Orthorhombic La2WMoN6 from first principles

The starting structure is that of LaMoN3 (P4mm), with half of the Mo replaced by W in one ordered arrangement.

How was it computed?
PBE: plane-wave DFT (VASP), gave the structure
r2SCAN+rVV10: meta-GGA DFT (VASP), relaxed for itself

Computing times, on virtual CPUs of a shared server
Method | k-points | Work | Runs | Total CPU time
PBE (VASP) | 9×4×7 | 6 cells of 10 atoms, relaxed | 24 | 74 min
r2SCAN+rVV10 (VASP) | 9×4×7 | 2 cells of 10 atoms, relaxed | 19 | 12 h
This crystal was computed as one of a series. A total includes any relaxation, mostly from another method's geometry, and further runs for band edges, spin states, other properties or references, whose cells and meshes can differ.

A machine-learned potential finds that this structure, once disturbed, distorts and gains at least 7 meV per atom. The density of states is a broadened average over interpolated bands, and can be 20% or more from the value at the Fermi level itself. The k-mesh alone can make changes of about 3% in the density of states, so its trend here is hardly resolved.

Where are the atoms?
The crystal is orthorhombic (Pmm2). Its primitive cell in extended XYZ format, in Å:
10
Lattice="0 3.8933 0 7.7888 0 0 0 0 -4.586" pbc="T T T"
N 0 1.947 -1.39
N 0 0 -3.681
N 1.945 0 -1.403
N 3.894 1.947 -1.416
N 3.894 0 -3.714
N 5.844 0 -1.403
Mo 3.894 0 -0.901
La 1.948 1.947 -2.976
La 5.841 1.947 -2.976
W 0 0 -0.905

What does the calculation predict?
Formation energy (eV/atom): PBE gives −0.964
Volume per atom (Å³): PBE gives 13.91, r2SCAN+rVV10 gives 13.25
Density of states at E_F (states/eV per atom): PBE gives 0.08, r2SCAN+rVV10 gives 0.08

It has no band gap in PBE, and the states at the Fermi level are mainly N p. PBE in the program GPAW has no result, as it didn't converge within the allowed steps. The machine-learned potential PET-OMAD-S has no result, as it relaxes the parent to another structure.